Na2HgF5 (P4/mmm)

This crystal was built from Cs2HgF5 (P4/mmm) by replacing Cs by Na.

Structure relaxed by r2SCAN in a DFT program. Relaxed separately: the hybrid HSE06 and the machine-learned potential PET-MAD-S 1.6.

Computing times, on virtual CPUs of a shared Intel Xeon server
Method | k-points | One run
r2SCAN | 7×7×10 | 1.7 min on 1 CPU
r2SCAN+SOC | 7×7×10 | 1.7 min on 2 CPUs
HSE06 | 6×6×8 | 91 s on 6 CPUs
PET-MAD-S 1.6 | n/a | 1 s on 1 CPU
One run is the wall time to compute the 8-atom cell from scratch, at fixed geometry with those k-points, plus any analysis of its bands, orbitals and charges, which differs between methods.

A machine-learned potential finds that this structure, once disturbed, distorts and gains at least 199 meV per atom. HSE06 tends to make a metal's bands too wide and its moments too large, so a GGA is often nearer to measurement. The density of states is a broadened average over interpolated bands, and can be 20% or more from the value at the Fermi level itself.

The crystal is tetragonal (P4/mmm). Its primitive cell in fractional coordinates:
a, b, c = 5.674, 5.674, 4.387 Å; α, β, γ = 90°, 90°, 90°
F 0 0 0.5
F 0.2606 0.2606 0
F 0.7394 0.7394 0
F 0.7394 0.2606 0
F 0.2606 0.7394 0
Na 0 0.5 0.5
Na 0.5 0 0.5
Hg 0 0 0

Method | Formation energy (eV/atom) | Volume per atom (Å³) | Density of states at E_F (states/eV per atom) | Highest phonon at Γ (cm⁻¹)
r2SCAN | −1.852 | 17.65 | 0.53 | 524
HSE06 | −1.689 | 18.22 | 0.36 | 478
PET-MAD-S 1.6 | −1.884 | 17.84 | n/a | 600

It has no band gap in r2SCAN, and the states at the Fermi level are mainly F p and Hg d. It has none in HSE06 either.

At 0 K, r2SCAN finds it unstable, with imaginary vibration at the zone centre (down to 146i cm⁻¹).